SrCa3Hf4Sb8 (R-3m)

This crystal was modelled from CaTiSb2 (R-3m) by replacing Ti by Hf, then replacing 25% of the Ca by Sr in an ordered pattern.

How was it computed?
We optimised the atoms and lattice with plane-wave r2SCAN in VASP, keeping the symmetry. For comparison we relaxed it with PBEsol (VASP) and the machine-learned potential PET-OMat-S.

Computing times, on virtual CPUs of a shared Intel Xeon server
Method | k-points | One run
r2SCAN (VASP) | 5×5×5 | not given
r2SCAN (GPAW) | 5×5×5 | 56 min on 8 CPUs
PBEsol (VASP) | 5×5×5 | not given
SCAN+rVV10 (VASP) | 5×5×5 | not given
PET-OMat-S | n/a | under 1 s on 1 CPU
One run is the wall time to compute the 16-atom cell from scratch, at fixed geometry with those k-points, plus any analysis of its bands, orbitals and charges, which differs between methods.

The density of states is a broadened average over interpolated bands, and can be 20% or more from the value at the Fermi level itself. The k-mesh alone can make changes of about 3% in the density of states, so its trend here is hardly resolved.

What does the calculation predict?
Formation energy (eV/atom): r2SCAN gives −0.899, PBEsol gives −0.744, PET-OMat-S gives −0.710
Volume per atom (Å³): r2SCAN gives 28.55, PBEsol gives 27.42, PET-OMat-S gives 28.65
Bulk modulus (GPa): PET-OMat-S gives 56
Density of states within 0.4 eV of E_F (states/eV per atom): r2SCAN gives 0.19, PBEsol gives 0.26

It has no band gap in r2SCAN, and the states at the Fermi level are mainly Hf d and Sb p.

What is known of its stability?
At 0 K, PET-OMat-S finds no imaginary vibration at the zone centre. Its r2SCAN energy of mixing from CaHfSb2 and SrHfSb2 in the R-3m structure is +5 meV/atom.

Where are the atoms?
data_SrCa3Hf4Sb8
_symmetry_space_group_name_H-M 'R-3m'
_symmetry_Int_Tables_number 166
_cell_length_a 8.456
_cell_length_b 8.456
_cell_length_c 22.13
_cell_angle_alpha 90
_cell_angle_beta 90
_cell_angle_gamma 120
loop_
_atom_site_label
_atom_site_fract_x
_atom_site_fract_y
_atom_site_fract_z
Sr1 0 0 0
Ca1 0 0.5 0
Hf1 0 0.5 0.5
Hf2 0 0 0.5
Sb1 0 0 0.2409
Sb2 0.1686 0.3371 0.0934